Relaxed structures: HfO2

Biaxial strain was applied to HfO2 in the (001) plane. Positive strain is tensile. The atoms and the rest of the lattice relaxed, so that the only stress is the imposed one.

HfO2 (P21/c), +1.5% biaxial strain in the (001) plane, relaxed in PBEsol (VASP):
{"group": "P2_1/c", "cell": {"a": 5.154, "b": 5.234, "c": 5.185, "beta": 100.18}, "sites": [["Hf", "4e", 0.2761, 0.0431, 0.2072], ["O", "4e", 0.0713, 0.1588, 0.8356], ["O", "4e", 0.4505, 0.7419, 0.9815]]}

HfO2 (P21/c), +3% biaxial strain in the (001) plane, relaxed in PBEsol (VASP):
{"group": "P2_1/c", "cell": {"a": 5.23, "b": 5.311, "c": 5.135, "beta": 100.77}, "sites": [["Hf", "4e", 0.2751, 0.044, 0.2069], ["O", "4e", 0.0706, 0.1565, 0.8321], ["O", "4e", 0.4541, 0.742, 0.9814]]}

HfO2 (P21/c), +4.5% biaxial strain in the (001) plane, relaxed in PBEsol (VASP):
{"group": "P2_1/c", "cell": {"a": 5.306, "b": 5.389, "c": 5.097, "beta": 101.46}, "sites": [["Hf", "4e", 0.2741, 0.0456, 0.207], ["O", "4e", 0.0693, 0.1551, 0.8299], ["O", "4e", 0.4583, 0.7416, 0.9798]]}

HfO2 (P21/c), +4.5% biaxial strain in the (001) plane, other dimensions held, relaxed in PBEsol (VASP):
{"group": "P2_1/c", "cell": {"a": 5.306, "b": 5.389, "c": 5.253, "beta": 100.07}, "sites": [["Hf", "4e", 0.2731, 0.0497, 0.2099], ["O", "4e", 0.0661, 0.167, 0.8463], ["O", "4e", 0.4619, 0.7402, 0.971]]}
